Relaxed structures: Sn2Pb7Si

Hydrostatic pressure was applied to Sn2Pb7Si. The atoms and the lattice relaxed at each pressure.

Sn2Pb7Si (Cm), relaxed in LDA (VASP):
{"group": "Cm", "cell": {"a": 24.422, "b": 4.685, "c": 6.636, "beta": 105.71}, "sites": [["Pb", "2a", 0.0057, 0, 0.0062], ["Pb", "2a", 0.1018, 0.5, 0.608], ["Pb", "2a", 0.1115, 0, 0.3518], ["Pb", "2a", 0.2014, 0.5, 0.9823], ["Pb", "2a", 0.2925, 0, 0.5418], ["Pb", "2a", 0.3999, 0.5, 0.1417], ["Pb", "2a", 0.4945, 0, 0.7303], ["Si", "2a", 0.2027, 0, 0.2006], ["Sn", "2a", 0.2971, 0.5, 0.7998], ["Sn", "2a", 0.3928, 0, 0.3875]]}

Sn2Pb7Si (Cm), relaxed in SCAN+rVV10 (VASP):
{"group": "Cm", "cell": {"a": 24.42, "b": 4.687, "c": 6.644, "beta": 105.76}, "sites": [["Pb", "2a", 0.004, 0, 0.0051], ["Pb", "2a", 0.1035, 0.5, 0.6081], ["Pb", "2a", 0.1107, 0, 0.3478], ["Pb", "2a", 0.2023, 0.5, 0.986], ["Pb", "2a", 0.2922, 0, 0.5396], ["Pb", "2a", 0.3986, 0.5, 0.1432], ["Pb", "2a", 0.4961, 0, 0.7309], ["Si", "2a", 0.2024, 0, 0.2015], ["Sn", "2a", 0.2967, 0.5, 0.7969], ["Sn", "2a", 0.3935, 0, 0.391]]}

Sn2Pb7Si (Cm), at 2 GPa, relaxed in r2SCAN (VASP):
{"group": "Cm", "cell": {"a": 24.316, "b": 4.658, "c": 6.609, "beta": 105.67}, "sites": [["Pb", "2a", 0.0095, 0, 0.0104], ["Pb", "2a", 0.0993, 0.5, 0.6106], ["Pb", "2a", 0.1152, 0, 0.3608], ["Pb", "2a", 0.2009, 0.5, 0.9821], ["Pb", "2a", 0.2915, 0, 0.5406], ["Pb", "2a", 0.4018, 0.5, 0.1379], ["Pb", "2a", 0.4906, 0, 0.7287], ["Si", "2a", 0.2035, 0, 0.1989], ["Sn", "2a", 0.2973, 0.5, 0.8009], ["Sn", "2a", 0.3905, 0, 0.3792]]}

Sn2Pb7Si (Cm), at 2 GPa, relaxed in PBEsol (GPAW):
{"group": "Cm", "cell": {"a": 24.105, "b": 4.625, "c": 6.514, "beta": 105.52}, "sites": [["Pb", "2a", 0.014, 0, 0.0121], ["Pb", "2a", 0.0956, 0.5, 0.6108], ["Pb", "2a", 0.118, 0, 0.3719], ["Pb", "2a", 0.1996, 0.5, 0.9761], ["Pb", "2a", 0.2908, 0, 0.5422], ["Pb", "2a", 0.405, 0.5, 0.1364], ["Pb", "2a", 0.4862, 0, 0.7301], ["Si", "2a", 0.204, 0, 0.195], ["Sn", "2a", 0.2986, 0.5, 0.805], ["Sn", "2a", 0.3882, 0, 0.3704]]}

Sn2Pb7Si (Cm), at 2 GPa, relaxed in LDA (VASP):
{"group": "Cm", "cell": {"a": 24.022, "b": 4.616, "c": 6.5, "beta": 105.59}, "sites": [["Pb", "2a", 0.0109, 0, 0.0106], ["Pb", "2a", 0.0976, 0.5, 0.6092], ["Pb", "2a", 0.1152, 0, 0.3647], ["Pb", "2a", 0.2001, 0.5, 0.9762], ["Pb", "2a", "7/24", 0, 0.543], ["Pb", "2a", 0.4034, 0.5, 0.139], ["Pb", "2a", 0.4894, 0, 0.7308], ["Si", "2a", 0.2035, 0, 0.196], ["Sn", "2a", 0.2982, 0.5, 0.8033], ["Sn", "2a", 0.39, 0, 0.3773]]}

Sn2Pb7Si (Cm), at 2 GPa, relaxed in SCAN+rVV10 (VASP):
{"group": "Cm", "cell": {"a": 24.036, "b": 4.615, "c": 6.52, "beta": 105.63}, "sites": [["Pb", "2a", 0.0068, 0, 0.0064], ["Pb", "2a", 0.1015, 0.5, 0.6089], ["Pb", "2a", 0.1123, 0, 0.3539], ["Pb", "2a", 0.2018, 0.5, 0.9828], ["Pb", "2a", 0.2912, 0, 0.5402], ["Pb", "2a", 0.401, 0.5, 0.143], ["Pb", "2a", 0.4934, 0, 0.7292], ["Si", "2a", 0.2025, 0, 0.1984], ["Sn", "2a", 0.2979, 0.5, 0.801], ["Sn", "2a", 0.3916, 0, 0.3862]]}
